Crystal record: SrLaCuTe3 (P21/m)

The starting structure is a calculated one from the Open Quantum Materials Database.

The geometry is from HSE06 (our DFT code, 420 eV cutoff) under symmetry constraints. Values from r2SCAN (our DFT code) and the machine-learned potential PET-OMat-S follow a separate relaxation.

Computing times, on virtual CPUs of a shared Intel Xeon server
Method | k-points | One run
HSE06 (our DFT code) | 3×6×3 | 1.8 min on 6 CPUs
HSE06 (VASP) | 2×4×2 | not given
r2SCAN (our DFT code) | 3×6×3 | 1.8 min on 2 CPUs
r2SCAN+D3(BJ)-ATM (our DFT code) | 3×6×3 | 90 s on 1 CPU
r2SCAN-L (VASP) | 3×6×3 | not given
PET-OMat-S | n/a | under 1 s on 1 CPU
One run is the wall time to compute the 12-atom cell from scratch, at fixed geometry with those k-points, plus any analysis of its bands, orbitals and charges, which differs between methods. Semilocal runs correct the energies, forces and stresses of HSE06 (VASP) for a coarse k-mesh, and a single run's time leaves them out.

Spin-orbit coupling is left out of the properties listed below, though the crystal holds Te.

Monoclinic, P21/m (No. 11), with a = 9.412 Å, b = 4.445 Å, c = 9.793 Å, β = 101.7°
Cu 2e (0.079, 3/4, 0.580)
Sr 2e (0.176, 3/4, 0.238)
Te 2e (0.904, 1/4, 0.139), 2e (0.424, 1/4, 0.169), 2e (0.210, 1/4, 0.504)
La 2e (0.329, 1/4, 0.828)

La has 6 Te at 3.14 to 3.28 Å.

At 0 K, PBEsol in our DFT code finds no imaginary vibration at the zone centre.

Property | Method and value
Band gap (eV) | HSE06 gives 1.15, r2SCAN gives 0.67
Formation energy (eV/atom) | HSE06 gives −1.471, r2SCAN gives −1.458, PET-OMat-S gives −1.253
Volume per atom (Å³) | HSE06 gives 33.44, r2SCAN gives 33.52, PET-OMat-S gives 33.56
Bulk modulus (GPa) | PET-OMat-S gives 34
Harmonic-mean electron mass (m_e) | r2SCAN gives 0.466
Shear modulus (GPa) | PET-OMat-S gives 16

In HSE06 the gap is direct; the valence edge is mainly Te p and Cu d; the conduction edge is mainly La d. PBEsol in our DFT code disagrees on the band gap, giving 0.37 eV. OFR2 in the program VASP has no result, as it failed a test of convergence.